Relaxed structures from a DFT study of B on Y's site in Y3Al5O12 (Ia-3d)

They can include metastable forms and reference structures, such as a clean host or a free molecule. Learned potentials proposed many of the starting structures, and made any amorphous part.

A periodic cell (Al20BO48Y11, charge +3, net moment 1 μB), relaxed in HSE06:
80
Lattice="6.0052 6.0052 -6.0052 6.0052 6.0052 6.0052 6.0052 -6.0052 -6.0052" pbc="T T T"
O 11.908 0.439 -9.978
Al 10.132 0.523 -9.564
Al 9.005 -2.978 -9
Al 8.941 3.003 -8.866
O 13.202 2.637 -8.617
O 9.268 1.225 -8.242
Al 11.972 3.005 -7.468
O 8.347 3.401 -7.149
O 7.726 -0.4 -6.574
O 11.429 1.742 -6.355
O 6.591 -4.279 -6.279
O 12.548 4.221 -6.316
Al 9.022 -1.476 -6.013
Y 8.956 1.475 -5.972
Al 9.099 4.455 -5.974
Y 14.916 4.491 -6.017
Al 11.983 5.998 -5.975
Al 12.051 0.102 -5.758
O 6.538 1.756 -5.655
O 13.752 6.391 -5.46
O 10.235 -0.339 -5.409
O 7.938 5.555 -5.146
O 8.432 -2.623 -4.808
O 9.666 3.287 -4.801
O 14.398 2.683 -4.748
Al 5.909 2.953 -4.533
Y 12.001 3.017 -4.456
Y 6.123 -2.882 -4.438
O 6.347 -0.606 -4.185
O 11.602 5.412 -4.179
O 12.343 0.64 -4.063
O 15.362 4.962 -3.696
B 8.21 5.828 -3.708
O 9.074 7.058 -3.678
O 8.62 1.219 -3.559
O 4.743 2.407 -3.352
O 7.181 3.389 -3.376
O 13.196 8.433 -3.371
O 6.792 5.835 -3.103
Al 8.921 -2.946 -2.955
Y 4.483 -0.026 -2.985
Al 7.479 0.006 -2.978
Al 9.007 2.983 -3.034
Al 10.432 6.046 -3.039
Y 10.482 0.008 -2.934
Y 13.415 5.932 -2.881
O 9.033 4.93 -2.845
O 4.724 -2.416 -2.609
O 10.753 2.462 -2.581
O 13.219 3.595 -2.56
O 8.649 -1.151 -2.357
O 2.639 1.196 -2.361
O 6.337 0.627 -1.781
O 11.509 6.573 -1.775
Y 6.003 2.864 -1.488
Y 11.959 8.98 -1.496
Al 11.981 2.976 -1.428
O 3.664 3.435 -1.243
O 9.571 8.626 -1.207
O 8.467 2.728 -1.136
O 4.193 -0.349 -0.6
O 10.257 0.321 -0.546
O 7.741 6.365 -0.385
O 11.287 4.184 -0.322
Y 2.999 1.547 -0.053
Al 12.041 11.934 -0.062
Al 9.002 1.46 -0.039
Al 11.934 5.993 0.031
Al 8.973 7.529 0.043
Y 8.876 4.592 0.071
O 6.481 4.247 0.296
O 5.336 1.78 0.404
O 11.44 10.239 0.385
O 10.177 6.372 0.65
O 9.812 2.071 1.442
Al 5.953 3.019 1.504
O 8.61 4.728 2.36
O 4.729 3.554 2.658
Al 7.528 5.983 3.05
O 6.416 5.361 4.257

A periodic cell (Al20BO48Y11, charge +2), relaxed in DD-RSH-CAM:
80
Lattice="6.0052 6.0052 -6.0052 6.0052 6.0052 6.0052 6.0052 -6.0052 -6.0052" pbc="T T T"
O 11.896 0.572 -10.05
Al 10.156 0.549 -9.581
Al 9.01 -2.998 -9.004
Al 8.943 3.002 -8.858
O 13.216 2.711 -8.612
O 9.276 1.233 -8.26
Al 11.98 3.011 -7.466
O 8.362 3.402 -7.144
O 7.738 -0.402 -6.58
O 6.6 -4.258 -6.315
O 11.465 1.752 -6.339
O 12.531 4.222 -6.306
Al 9.031 -1.481 -6.037
Y 8.968 1.47 -5.978
Al 9.076 4.466 -5.96
Y 14.925 4.488 -6.003
Al 6.053 5.933 -6.012
Al 11.98 5.997 -5.979
Al 12.064 0.097 -5.744
O 6.528 1.736 -5.68
O 10.259 -0.352 -5.481
O 13.747 6.379 -5.482
O 7.922 5.584 -5.161
O 8.455 -2.606 -4.815
O 9.64 3.286 -4.808
O 14.409 2.684 -4.746
Al 5.966 2.931 -4.505
Y 11.979 3.027 -4.454
Y 6.141 -2.91 -4.444
O 6.363 -0.6 -4.187
O 11.592 5.422 -4.183
O 12.335 0.611 -4.044
O 15.363 5.001 -3.707
B 8.139 5.88 -3.695
O 9.089 7.089 -3.689
O 8.704 1.14 -3.579
O 4.729 2.407 -3.368
O 13.19 8.443 -3.359
O 7.187 3.21 -3.341
Al 8.943 2.956 -3.059
O 6.806 6.001 -3.118
Al 10.401 6.036 -3.056
Al 8.934 -2.947 -2.954
Y 4.497 -0.027 -2.991
Al 7.507 -0.006 -2.989
Y 10.496 0.004 -2.899
O 8.983 4.96 -2.875
Y 13.416 5.939 -2.892
O 4.73 -2.44 -2.607
O 10.742 2.497 -2.584
O 13.215 3.59 -2.58
O 2.644 1.182 -2.374
O 8.673 -1.155 -2.342
O 6.35 0.592 -1.792
O 11.496 6.535 -1.791
Y 6.045 2.854 -1.528
Y 11.959 8.98 -1.476
Al 11.98 2.989 -1.439
O 3.634 3.418 -1.258
O 9.569 8.62 -1.191
O 8.486 2.712 -1.115
O 4.186 -0.355 -0.586
O 10.264 0.318 -0.51
O 11.316 4.181 -0.314
O 7.757 6.361 -0.317
Al 8.998 1.449 -0.028
Y 3.007 1.549 -0.047
Al 11.941 5.984 0.025
Y 8.875 4.576 0.092
Al 8.989 7.524 0.063
O 6.494 4.234 0.309
O 5.359 1.778 0.393
O 11.486 10.218 0.402
O 10.186 6.356 0.642
O 9.758 2.094 1.442
Al 5.955 3.009 1.502
O 8.615 4.73 2.387
O 4.739 3.542 2.662
Al 7.527 5.975 3.069
O 6.428 5.377 4.291

A periodic cell (Al20BO48Y11, charge +1, net moment 1 μB), relaxed in DD-RSH-CAM:
80
Lattice="6.0052 6.0052 -6.0052 6.0052 6.0052 6.0052 6.0052 -6.0052 -6.0052" pbc="T T T"
O 11.533 0.607 -10.257
Al 10.482 -0.079 -8.9
O 13.259 2.281 -8.483
O 9.356 1.177 -8.429
Al 11.939 2.971 -7.441
O 8.438 3.321 -7.24
O 7.782 -0.403 -6.601
O 6.58 -4.22 -6.38
O 11.383 1.726 -6.358
O 12.568 4.182 -6.351
Al 8.965 -1.554 -6.006
Al 11.825 -0.084 -6.007
Y 8.952 1.481 -5.987
Al 9.003 4.482 -6.027
Y 15.03 4.524 -5.955
O 6.574 1.76 -5.686
O 7.785 5.639 -5.611
O 10.149 -0.428 -5.363
O 13.783 6.345 -5.408
O 14.435 2.625 -4.814
O 9.611 3.346 -4.821
O 8.439 -2.724 -4.75
Y 6.04 -2.952 -4.544
Al 6.013 2.972 -4.523
Y 11.976 2.981 -4.506
O 12.407 0.536 -4.314
O 6.387 -0.621 -4.226
O 11.543 5.47 -4.221
O 8.666 1.17 -3.63
O 15.36 4.78 -3.602
O 4.76 2.397 -3.404
O 7.224 3.369 -3.383
O 13.244 8.4 -3.407
O 9.102 7.125 -3.124
Al 9.14 -2.837 -3.026
Y 4.512 -0.011 -3.012
Al 7.503 0.018 -3.015
Y 10.518 0.04 -3.022
Al 8.97 2.98 -3.02
Al 14.994 2.992 -3.023
Y 13.464 6.002 -3.037
Al 15.036 8.971 -3.028
Al 10.429 5.876 -2.913
O 4.858 -2.473 -2.671
O 10.827 2.293 -2.665
O 13.177 3.59 -2.683
O 2.607 1.184 -2.455
O 8.647 -1.202 -2.434
O 9.514 4.576 -2.304
B 8.085 7.21 -2.198
O 6.362 0.559 -1.806
O 11.612 6.567 -1.795
O 5.553 5.347 -1.706
Y 6.042 3.038 -1.567
Al 11.987 2.975 -1.532
Y 12.066 9.009 -1.527
O 8.398 2.562 -1.192
O 3.507 3.341 -1.235
O 9.674 8.745 -1.202
O 8.04 6.606 -0.973
O 4.208 -0.382 -0.636
O 10.243 0.339 -0.538
O 11.451 4.181 -0.355
Y 2.927 1.442 -0.147
Y 9.037 4.451 -0.11
Al 5.967 0.007 -0.013
Al 9.006 1.47 0.015
Al 12.021 5.983 -0.025
Al 9.183 7.585 0.033
O 5.381 1.802 0.339
O 6.652 4.245 0.334
O 11.457 10.206 0.348
O 10.223 6.327 0.595
O 9.655 2.608 1.19
Al 6.055 2.987 1.442
O 8.684 4.754 2.404
O 4.838 3.544 2.589
Al 7.517 5.952 2.928
O 6.35 5.384 4.124
Al 6.066 5.937 5.901

A periodic cell (Al20BO48Y11), relaxed in DD-RSH-CAM:
80
Lattice="6.0052 6.0052 -6.0052 6.0052 6.0052 6.0052 6.0052 -6.0052 -6.0052" pbc="T T T"
O 11.572 0.659 -10.292
Al 10.59 -0.016 -9.022
O 13.278 2.302 -8.469
O 9.376 1.179 -8.449
Al 11.945 2.976 -7.441
O 8.445 3.312 -7.239
O 7.781 -0.409 -6.592
O 6.605 -4.225 -6.43
O 11.389 1.727 -6.357
O 12.57 4.183 -6.347
Al 8.961 -1.566 -6.001
Al 11.802 -0.094 -6.009
Al 6.016 -0.044 -6.01
Y 8.959 1.471 -6.001
Al 9.014 4.473 -6.033
Al 6.034 5.977 -5.955
Y 15.05 4.535 -5.944
O 6.574 1.767 -5.689
O 7.806 5.626 -5.626
O 13.786 6.347 -5.401
O 10.139 -0.435 -5.346
O 8.439 -2.749 -4.758
O 14.433 2.627 -4.812
O 9.615 3.338 -4.825
Y 5.968 -3.143 -4.537
Al 6.012 2.971 -4.52
Y 11.98 2.979 -4.508
O 12.402 0.534 -4.305
O 6.379 -0.594 -4.224
O 11.55 5.477 -4.219
O 8.668 1.177 -3.626
O 15.384 4.79 -3.609
O 4.763 2.393 -3.402
O 7.222 3.375 -3.383
O 13.233 8.401 -3.395
O 9.102 7.122 -3.119
Al 9.126 -2.839 -3.034
Y 4.515 -0.025 -3.022
Al 7.5 0.019 -3.023
Y 10.521 0.046 -2.974
Al 8.967 2.982 -3.021
Al 15.01 3.007 -3.025
Y 13.502 6.007 -3.018
Al 15.028 8.965 -3.03
Al 10.438 5.88 -2.911
O 4.851 -2.482 -2.665
O 10.834 2.312 -2.671
O 13.185 3.606 -2.69
O 2.611 1.187 -2.464
O 8.639 -1.206 -2.448
O 9.51 4.582 -2.313
B 8.081 7.212 -2.201
O 6.366 0.553 -1.801
O 11.618 6.544 -1.783
O 5.52 5.344 -1.699
Y 6.025 3.068 -1.568
Al 11.996 2.991 -1.535
Y 12.071 9.04 -1.517
O 8.388 2.569 -1.204
O 3.507 3.334 -1.234
O 9.68 8.752 -1.193
O 8.04 6.606 -0.978
O 4.219 -0.389 -0.64
O 10.205 0.341 -0.616
O 11.443 4.154 -0.332
Y 2.915 1.433 -0.163
Y 9.037 4.449 -0.113
Al 5.974 0.01 -0.012
Al 9.001 1.472 0.002
Al 9.179 7.587 0.032
O 5.387 1.804 0.335
O 6.647 4.246 0.344
O 11.436 10.205 0.366
O 10.21 6.324 0.594
O 9.59 2.647 1.172
Al 6.052 2.983 1.447
O 8.675 4.758 2.421
O 4.832 3.534 2.591
Al 7.506 5.951 2.954
O 6.345 5.37 4.146

A periodic cell (Al20BO48Y11, charge -1, net moment 1 μB), relaxed in DD-RSH-CAM:
80
Lattice="6.0052 6.0052 -6.0052 6.0052 6.0052 6.0052 6.0052 -6.0052 -6.0052" pbc="T T T"
O 11.497 0.687 -10.339
Al 10.586 0.001 -9.029
O 9.37 1.202 -8.457
O 13.307 2.387 -8.481
Al 11.983 3.007 -7.461
O 8.446 3.33 -7.242
O 7.794 -0.387 -6.585
O 6.599 -4.207 -6.433
O 11.393 1.763 -6.377
O 12.565 4.216 -6.336
Al 11.873 -0.045 -6.051
Al 8.982 -1.543 -5.995
Al 6.014 -0.021 -6.01
Y 8.978 1.484 -6.013
Al 9.01 4.495 -6.039
Al 6.021 6 -5.971
Y 15.05 4.549 -5.948
O 6.58 1.787 -5.689
O 7.793 5.642 -5.649
O 10.171 -0.405 -5.359
O 13.79 6.378 -5.401
O 8.435 -2.724 -4.768
O 14.421 2.647 -4.812
O 9.612 3.358 -4.83
Y 5.989 -3.131 -4.52
Al 6.012 2.986 -4.521
Y 11.984 2.992 -4.509
O 12.411 0.565 -4.31
O 6.373 -0.56 -4.223
O 11.554 5.511 -4.217
O 8.671 1.186 -3.631
O 15.373 4.805 -3.609
O 4.761 2.416 -3.399
O 7.225 3.377 -3.382
O 13.223 8.429 -3.393
O 9.15 7.181 -3.111
Al 9.076 -2.91 -2.975
Y 4.512 0.003 -3.027
Al 7.505 0.028 -3.017
Y 10.512 0.024 -3.008
Al 8.975 2.998 -3.021
Al 15.001 3.022 -3.026
Y 13.497 6.025 -3.021
Al 10.424 5.937 -2.916
O 4.847 -2.45 -2.663
O 10.835 2.321 -2.676
O 13.178 3.626 -2.686
O 2.608 1.21 -2.457
O 8.638 -1.197 -2.444
B 7.865 7 -2.375
O 9.541 4.599 -2.32
O 6.366 0.57 -1.8
O 11.637 6.56 -1.782
O 5.462 5.326 -1.693
Y 6.02 3.091 -1.567
Al 11.984 3.013 -1.533
Y 12.045 9.05 -1.515
O 8.395 2.594 -1.21
O 3.498 3.341 -1.232
O 9.707 8.786 -1.158
O 7.96 6.603 -0.934
O 4.218 -0.365 -0.634
O 10.194 0.356 -0.64
O 11.449 4.176 -0.324
Y 2.914 1.456 -0.129
Y 9.025 4.501 -0.132
Al 5.974 0.034 -0.007
Al 9.009 1.499 0
Al 9.115 7.592 -0.014
O 5.39 1.831 0.331
O 6.652 4.261 0.344
O 11.443 10.23 0.373
O 10.202 6.362 0.579
O 9.576 2.686 1.169
Al 6.034 3.013 1.455
O 8.672 4.788 2.431
O 4.808 3.55 2.599
Al 9.021 2.988 2.971
Al 7.501 5.98 2.956
O 6.335 5.386 4.134

A periodic cell (Al20BO48Y11, charge -2), relaxed in DD-RSH-CAM:
80
Lattice="6.0052 6.0052 -6.0052 6.0052 6.0052 6.0052 6.0052 -6.0052 -6.0052" pbc="T T T"
O 11.378 0.604 -10.367
Al 10.562 -0.043 -9.001
Al 9.036 2.963 -9.034
O 13.376 2.386 -8.588
O 9.375 1.176 -8.43
Al 12.04 2.982 -7.501
O 8.463 3.3 -7.253
O 7.81 -0.374 -6.597
O 6.557 -4.23 -6.482
O 11.437 1.784 -6.392
O 12.603 4.198 -6.369
Al 9.024 4.473 -6.065
Al 9.048 -1.495 -6.005
Al 6.009 -0.02 -5.995
Y 9.023 1.476 -6.011
Al 5.999 5.972 -5.977
Y 15.057 4.527 -5.922
O 6.599 1.783 -5.679
O 7.755 5.545 -5.697
O 10.235 -0.352 -5.391
O 13.796 6.357 -5.388
O 14.421 2.659 -4.783
O 9.609 3.358 -4.83
O 8.531 -2.549 -4.713
Y 6 -3.19 -4.553
Al 5.997 2.957 -4.502
Y 11.998 2.985 -4.516
O 6.376 -0.543 -4.204
O 12.355 0.614 -4.185
O 11.57 5.458 -4.214
O 8.67 1.19 -3.625
O 15.356 4.768 -3.562
B 7.858 7.459 -3.569
O 4.758 2.396 -3.37
O 7.204 3.376 -3.367
O 9.235 7.254 -3.395
O 13.227 8.389 -3.364
Y 4.507 0.007 -3.006
Al 7.507 0.038 -3.004
Y 10.526 0.081 -2.99
Al 8.959 3.025 -3.009
Al 14.989 2.991 -2.986
Y 13.498 6.004 -3.001
Al 9.152 -2.789 -2.922
Al 10.42 5.944 -2.948
O 4.865 -2.486 -2.665
O 10.788 2.389 -2.671
O 13.174 3.615 -2.67
O 8.65 -1.155 -2.369
O 2.607 1.201 -2.434
O 9.46 4.674 -2.336
O 6.367 0.574 -1.783
O 11.615 6.571 -1.802
O 5.532 5.33 -1.71
Al 11.967 3.028 -1.537
Y 6.005 3.081 -1.529
Y 12.07 9.035 -1.485
O 8.395 2.6 -1.198
O 3.51 3.323 -1.199
O 9.629 8.705 -1.167
O 10.184 0.358 -0.658
O 4.22 -0.37 -0.616
O 7.802 6.385 -0.405
O 11.453 4.191 -0.334
Y 8.982 4.526 -0.087
Al 5.97 0.024 -0.002
Y 2.827 1.464 0.029
Al 9.004 1.491 0.008
Al 6.035 5.989 -0.043
Al 9.018 7.521 0.025
O 5.401 1.797 0.376
O 6.616 4.197 0.391
O 11.394 10.184 0.382
O 10.242 6.377 0.583
O 9.558 2.664 1.19
Al 6.03 2.979 1.495
O 8.667 4.779 2.463
O 4.853 3.584 2.662
Al 7.495 5.979 2.999
O 6.324 5.355 4.162

A periodic cell (Al20BO48Y11, charge +1, net moment 1 μB), relaxed in DD-RSH-CAM:
80
Lattice="6.0052 6.0052 -6.0052 6.0052 6.0052 6.0052 6.0052 -6.0052 -6.0052" pbc="T T T"
O 11.578 0.663 -10.293
Al 10.607 -0.019 -9.02
Al 9.032 2.943 -9.016
O 13.295 2.291 -8.467
O 9.386 1.169 -8.432
Al 11.951 2.972 -7.446
O 8.451 3.313 -7.246
O 7.772 -0.423 -6.592
O 6.604 -4.215 -6.435
O 11.397 1.725 -6.357
O 12.574 4.181 -6.351
Al 8.961 -1.573 -5.995
Al 11.793 -0.089 -6.003
Al 6.014 -0.042 -6.003
Y 8.962 1.46 -6.024
Al 9.013 4.473 -6.036
Al 6.036 5.978 -5.954
Y 15.058 4.533 -5.949
O 6.582 1.766 -5.675
O 7.805 5.625 -5.628
O 13.798 6.351 -5.417
O 10.136 -0.436 -5.343
O 8.438 -2.756 -4.75
O 14.443 2.625 -4.817
O 9.595 3.33 -4.82
Y 5.972 -3.143 -4.543
Al 6.022 2.979 -4.514
Y 12.001 2.978 -4.519
O 12.389 0.55 -4.287
O 6.372 -0.624 -4.229
O 11.571 5.476 -4.228
O 8.66 1.146 -3.626
O 15.397 4.789 -3.61
O 4.779 2.395 -3.395
O 7.24 3.4 -3.372
O 13.24 8.394 -3.39
Al 8.934 2.873 -3.061
O 9.085 7.057 -3.138
Al 9.115 -2.827 -3.027
Y 4.523 -0.017 -3.007
Al 7.49 -0.01 -3.026
Y 10.522 0.029 -2.97
Al 10.516 6.001 -2.963
Y 13.54 5.996 -3.022
O 4.854 -2.489 -2.668
O 10.784 2.413 -2.664
O 13.194 3.597 -2.697
O 2.623 1.182 -2.463
O 8.639 -1.208 -2.438
O 9.53 4.622 -2.349
B 8.079 7.192 -2.203
O 6.375 0.561 -1.807
O 11.635 6.573 -1.781
O 5.535 5.341 -1.694
Y 6.013 3.078 -1.557
Al 12.01 3 -1.536
Y 12.082 9.046 -1.509
O 8.422 2.624 -1.202
O 3.515 3.332 -1.231
O 9.674 8.732 -1.213
O 8.059 6.569 -0.988
O 4.227 -0.392 -0.636
O 10.214 0.351 -0.635
O 11.38 4.174 -0.383
Y 2.917 1.431 -0.163
Al 5.991 0.01 -0.027
Al 9.01 1.478 -0.014
Al 9.182 7.583 0.026
Y 8.978 4.449 0.07
O 5.391 1.8 0.343
O 6.641 4.249 0.369
O 11.436 10.206 0.368
O 10.208 6.322 0.603
O 9.589 2.631 1.191
Al 6.049 2.975 1.462
O 8.672 4.76 2.4
O 4.827 3.529 2.601
Al 7.506 5.96 2.961
Al 9.016 9.009 2.98
O 6.347 5.371 4.145

A periodic cell (Al20BO48Y11, charge +4), relaxed in DD-RSH-CAM:
80
Lattice="6.0052 6.0052 -6.0052 6.0052 6.0052 6.0052 6.0052 -6.0052 -6.0052" pbc="T T T"
O 11.91 0.204 -9.885
Al 10.159 0.454 -9.562
Al 8.966 2.959 -8.88
O 13.219 2.673 -8.61
O 9.273 1.178 -8.264
Al 11.97 2.995 -7.489
O 8.391 3.345 -7.179
O 7.714 -0.404 -6.531
O 11.493 1.678 -6.391
O 6.536 -4.24 -6.309
O 12.529 4.196 -6.328
Al 8.974 -1.528 -6.001
Al 9.011 4.496 -5.999
Y 14.933 4.514 -6.049
Al 11.982 5.984 -5.987
Y 8.854 1.513 -5.939
Al 11.817 0.036 -5.743
O 7.778 5.633 -5.66
O 6.526 1.841 -5.591
O 13.752 6.377 -5.506
O 10.121 -0.337 -5.363
O 8.452 -2.717 -4.804
O 14.411 2.625 -4.812
O 9.541 3.388 -4.723
Al 5.805 3.094 -4.582
Y 12.064 2.998 -4.497
Y 6.152 -2.913 -4.443
O 6.347 -0.586 -4.192
O 12.413 0.602 -4.199
O 11.643 5.394 -4.183
O 15.343 4.921 -3.732
O 8.543 1.338 -3.51
O 4.762 2.417 -3.373
O 6.844 4.06 -3.377
O 13.225 8.468 -3.431
O 9.093 7.002 -3.177
Y 4.488 -0.067 -2.963
Al 7.465 0.046 -2.985
Al 9.154 2.976 -2.953
O 6.656 5.417 -2.997
Al 10.557 5.982 -3.007
Al 8.939 -2.917 -2.944
Y 10.471 0.007 -2.939
Y 13.466 5.916 -2.881
O 4.732 -2.456 -2.633
O 10.83 2.443 -2.62
O 13.235 3.58 -2.595
O 8.645 -1.118 -2.424
O 2.635 1.173 -2.418
O 9.233 4.886 -2.375
B 8.49 6.119 -2.286
O 6.319 0.624 -1.787
O 11.604 6.583 -1.759
Y 5.926 2.826 -1.481
Y 11.981 9 -1.549
Al 12.006 2.998 -1.44
O 3.629 3.424 -1.257
O 8.478 2.703 -1.153
O 9.63 8.718 -1.216
O 8.051 6.398 -1.002
O 4.224 -0.374 -0.577
O 10.252 0.329 -0.631
O 11.302 4.186 -0.321
Y 2.897 1.449 -0.097
Al 9.016 1.424 -0.053
Al 11.954 6.013 0.049
Al 9.083 7.573 -0.039
Y 8.992 4.535 0.056
O 6.46 4.329 0.225
O 11.357 10.264 0.256
O 5.348 1.792 0.4
O 10.166 6.37 0.617
O 9.847 1.995 1.428
Al 5.963 3.038 1.477
O 8.647 4.712 2.324
O 4.734 3.548 2.613
Al 7.538 5.952 2.977
Al 9.004 9.005 2.986
O 6.346 5.354 4.093
Al 6.096 5.913 5.814

A periodic cell (Al20BO48Y11, charge +4), relaxed in HSE06:
80
Lattice="6.0052 6.0052 -6.0052 6.0052 6.0052 6.0052 6.0052 -6.0052 -6.0052" pbc="T T T"
O 11.922 0.218 -9.901
Al 10.165 0.45 -9.56
Al 8.966 2.965 -8.889
O 13.21 2.645 -8.615
O 9.286 1.178 -8.252
Al 11.965 3.001 -7.488
O 8.368 3.347 -7.184
O 7.715 -0.408 -6.547
O 11.467 1.684 -6.399
O 6.542 -4.24 -6.295
O 12.55 4.198 -6.33
Y 14.937 4.513 -6.051
Al 8.981 -1.528 -6.006
Al 9.013 4.493 -6.004
Al 11.985 5.981 -5.986
Y 8.868 1.512 -5.945
Al 11.836 0.041 -5.766
O 6.54 1.831 -5.596
O 7.786 5.632 -5.617
O 13.752 6.379 -5.47
O 10.13 -0.339 -5.355
O 8.449 -2.718 -4.804
O 14.398 2.629 -4.808
O 9.566 3.389 -4.727
Al 5.814 3.079 -4.582
Y 12.053 3.002 -4.496
Y 6.14 -2.91 -4.441
O 6.346 -0.596 -4.196
O 12.422 0.617 -4.205
O 11.64 5.379 -4.19
O 15.356 4.901 -3.727
O 8.535 1.343 -3.528
O 4.768 2.391 -3.372
O 6.873 4.045 -3.374
O 13.232 8.444 -3.437
O 9.08 7.016 -3.201
Al 8.94 -2.927 -2.951
Y 4.489 -0.061 -2.965
Al 7.466 0.042 -2.987
Al 9.136 2.988 -2.954
Al 15.011 3.01 -3.016
O 6.643 5.405 -2.982
Al 10.551 5.989 -3.019
Y 10.477 0.007 -2.946
Y 13.472 5.926 -2.895
O 4.727 -2.434 -2.631
O 10.821 2.427 -2.617
O 13.233 3.592 -2.59
O 8.646 -1.124 -2.415
O 2.637 1.186 -2.402
O 9.224 4.89 -2.376
B 8.47 6.13 -2.293
O 6.326 0.629 -1.777
O 11.6 6.599 -1.765
Y 5.929 2.825 -1.478
Y 11.984 9.002 -1.548
Al 12.003 2.996 -1.439
O 3.656 3.428 -1.259
O 8.452 2.7 -1.158
O 9.638 8.71 -1.218
O 8.014 6.407 -1.004
O 4.226 -0.378 -0.595
O 10.256 0.331 -0.629
O 11.283 4.19 -0.326
Y 2.908 1.444 -0.08
Al 9.012 1.427 -0.051
Al 11.954 6.012 0.042
Al 9.069 7.572 -0.033
Y 8.986 4.527 0.063
O 6.482 4.326 0.219
O 11.347 10.26 0.26
O 5.325 1.782 0.412
O 10.159 6.367 0.626
O 9.859 2.016 1.429
Al 5.967 3.037 1.476
O 8.639 4.712 2.314
O 4.738 3.565 2.614
Al 7.541 5.961 2.983
O 6.35 5.347 4.099
Al 6.096 5.917 5.831

A periodic cell (Al20BO48Y11, charge +3, net moment 1 μB), relaxed in HSE06:
80
Lattice="6.0052 6.0052 -6.0052 6.0052 6.0052 6.0052 6.0052 -6.0052 -6.0052" pbc="T T T"
O 11.894 0.509 -10.024
Al 10.144 0.533 -9.575
Al 9.008 -2.977 -8.994
Al 8.94 3.008 -8.87
O 13.205 2.662 -8.61
O 9.27 1.233 -8.252
Al 11.97 3.005 -7.466
O 8.345 3.407 -7.15
O 7.733 -0.403 -6.579
O 11.432 1.74 -6.354
O 6.608 -4.272 -6.292
O 12.55 4.22 -6.313
Al 9.025 -1.478 -6.011
Y 8.966 1.484 -5.992
Al 9.096 4.457 -5.968
Y 14.922 4.5 -6.008
Al 6.039 5.937 -6.03
Al 11.977 5.993 -5.97
Al 12.052 0.103 -5.758
O 6.534 1.74 -5.68
O 13.743 6.398 -5.465
O 10.232 -0.333 -5.401
O 7.924 5.547 -5.146
O 8.438 -2.624 -4.804
O 9.685 3.288 -4.801
O 14.408 2.685 -4.747
Al 5.883 2.918 -4.567
Y 12.014 3.017 -4.464
Y 6.121 -2.913 -4.433
O 6.348 -0.609 -4.186
O 11.592 5.411 -4.178
O 12.345 0.641 -4.058
O 15.357 4.977 -3.704
B 8.152 5.844 -3.696
O 9.067 7.058 -3.676
O 8.589 1.24 -3.558
O 7.248 3.228 -3.44
O 13.192 8.431 -3.369
O 4.754 2.424 -3.341
O 6.784 5.851 -3.112
Al 8.922 -2.945 -2.952
Y 4.485 -0.037 -2.979
Al 7.471 -0.006 -2.972
Al 9.065 2.993 -3.022
Al 10.41 6.037 -3.042
Y 10.495 0.007 -2.916
Y 13.413 5.943 -2.89
O 8.998 4.917 -2.843
O 4.721 -2.412 -2.603
O 10.776 2.455 -2.579
O 13.227 3.599 -2.566
O 8.658 -1.142 -2.358
O 2.647 1.202 -2.362
O 6.333 0.625 -1.778
O 11.496 6.558 -1.78
Y 5.999 2.851 -1.471
Y 11.957 8.984 -1.502
Al 11.999 2.983 -1.424
O 3.667 3.429 -1.237
O 9.578 8.633 -1.201
O 8.468 2.73 -1.146
O 4.191 -0.348 -0.598
O 10.257 0.327 -0.541
O 7.746 6.359 -0.372
O 11.288 4.183 -0.323
Y 2.992 1.539 -0.04
Al 8.997 1.464 -0.04
Al 11.934 5.98 0.024
Al 8.975 7.527 0.04
Y 8.88 4.589 0.083
O 6.476 4.243 0.296
O 5.336 1.783 0.402
O 11.439 10.231 0.388
O 10.181 6.373 0.656
O 9.786 2.096 1.437
Al 5.948 3.019 1.509
O 8.603 4.734 2.37
O 4.728 3.562 2.661
Al 7.526 5.99 3.063
O 6.41 5.37 4.271

A periodic cell (Al20BO48Y11, charge +3, net moment 1 μB), relaxed in DD-RSH-CAM:
80
Lattice="6.0052 6.0052 -6.0052 6.0052 6.0052 6.0052 6.0052 -6.0052 -6.0052" pbc="T T T"
O 11.892 0.516 -10.046
Al 10.147 0.549 -9.586
Al 9 -2.992 -8.988
Al 8.937 3.005 -8.849
O 13.209 2.692 -8.609
O 9.269 1.238 -8.264
Al 11.975 3.004 -7.465
O 8.363 3.399 -7.138
O 7.736 -0.396 -6.564
O 6.601 -4.268 -6.304
O 11.459 1.742 -6.345
O 12.538 4.219 -6.311
Al 9.025 -1.478 -6.01
Y 8.979 1.472 -5.991
Al 9.104 4.453 -5.964
Y 14.912 4.505 -6.01
Al 11.979 5.99 -5.97
Al 12.057 0.102 -5.738
O 6.505 1.743 -5.673
O 13.739 6.401 -5.504
O 10.238 -0.339 -5.421
O 7.939 5.551 -5.169
O 8.445 -2.62 -4.805
O 9.682 3.277 -4.807
O 14.424 2.685 -4.742
Al 5.85 2.923 -4.578
Y 12.016 3.016 -4.462
Y 6.131 -2.914 -4.434
O 6.35 -0.596 -4.18
O 11.599 5.421 -4.179
O 12.34 0.623 -4.047
O 15.346 5.008 -3.717
B 8.15 5.847 -3.723
O 9.066 7.043 -3.685
O 8.616 1.235 -3.538
O 7.244 3.222 -3.457
O 13.186 8.452 -3.357
O 4.753 2.449 -3.333
O 6.784 5.86 -3.16
Al 10.402 6.026 -3.054
Y 4.487 -0.05 -2.969
Al 7.479 0.007 -2.977
Al 9.08 2.983 -3.031
Al 8.917 -2.928 -2.946
Y 10.489 0.011 -2.913
O 8.988 4.91 -2.89
Y 13.413 5.94 -2.877
O 4.723 -2.434 -2.602
O 10.782 2.483 -2.58
O 13.229 3.592 -2.567
O 8.657 -1.137 -2.369
O 2.649 1.191 -2.372
O 6.33 0.624 -1.788
O 11.485 6.536 -1.786
Y 5.992 2.845 -1.453
Y 11.949 8.983 -1.499
Al 12.002 2.991 -1.426
O 3.645 3.422 -1.234
O 9.556 8.631 -1.193
O 8.482 2.738 -1.146
O 4.197 -0.353 -0.586
O 10.251 0.328 -0.546
O 11.316 4.181 -0.312
O 7.751 6.353 -0.319
Y 2.99 1.536 -0.034
Al 8.997 1.462 -0.049
Al 11.929 5.98 0.029
Al 12.028 11.952 -0.036
Y 8.876 4.583 0.11
Al 8.979 7.524 0.052
O 6.476 4.237 0.317
O 5.349 1.786 0.402
O 11.448 10.236 0.382
O 10.18 6.367 0.656
O 9.773 2.085 1.426
Al 5.945 3.016 1.518
O 8.606 4.731 2.397
O 4.725 3.543 2.667
Al 7.522 5.986 3.071
O 6.409 5.378 4.276
